Relaxed structures: HfVSe4

In HfVSe4, every V atom was replaced by Zr, Nb or Ta. Each began in the structure of HfVSe4, and the atoms and the lattice relaxed within its symmetry.

HfTaSe4 (C2/m), held on the lattice of HfVSe4, relaxed in PBE+D3(BJ) (GPAW):
{"group": "C2/m", "cell": {"a": 13.421, "b": 3.538, "c": 6.147, "beta": 116.97}, "sites": [["Hf", "2a", 0, 0, 0], ["Se", "4i", 0.1366, 0, 0.7965], ["Se", "4i", 0.1374, 0.5, 0.3094], ["Ta", "2d", 0, 0.5, 0.5]]}
